Computed properties of Ba2Cr4As4N (Pmmm)

The starting structure is a calculated one from the Open Quantum Materials Database.

How was it computed?
The geometry is from r2SCAN (VASP, 520 eV cutoff) under symmetry constraints. Values from PBEsol (VASP) follow a separate relaxation.

Computing times, on virtual CPUs of a shared Intel Xeon server
Method | k-points | One run
r2SCAN (VASP) | 8×5×4 | not given
r2SCAN (GPAW) | 8×5×4 | 32 min on 8 CPUs
PBEsol (VASP) | 8×5×4 | not given
SCAN+rVV10 (VASP) | 8×5×4 | not given
One run is the wall time to compute the 11-atom cell from scratch, at fixed geometry with those k-points, plus any analysis of its bands, orbitals and charges, which differs between methods.

r2SCAN tends to overstate a metal's moments. The density of states is a broadened average over interpolated bands, and can be 20% or more from the value at the Fermi level itself. The spins were started parallel.

Where are the atoms?
Orthorhombic, Pmmm (No. 47), with a = 3.989 Å, b = 6.955 Å, c = 8.257 Å
N 1e (0, 1/2, 0)
Cr 1f (1/2, 1/2, 0), 1h (1/2, 1/2, 1/2), 2r (0, 1/2, 0.221)
As 4v (1/2, 0.271, 0.256)
Ba 1a (0, 0, 0), 1c (0, 0, 1/2)

What does the calculation predict?
Method | Formation energy (eV/atom) | Spin moment per atom (μB) | Volume per atom (Å³) | Density of states within 0.4 eV of E_F (states/eV per atom)
r2SCAN | −0.718 | 0.96 | 20.82 | 0.43
PBEsol | −0.559 | 0.68 | 19.09 | 0.65

It has no band gap in r2SCAN, and the states at the Fermi level are mainly Cr d. The hybrid HSE06 in the program VASP has no result, as it failed a test of convergence.

What is known of its stability?
In r2SCAN an antiparallel order lies 151 meV per Cr atom lower.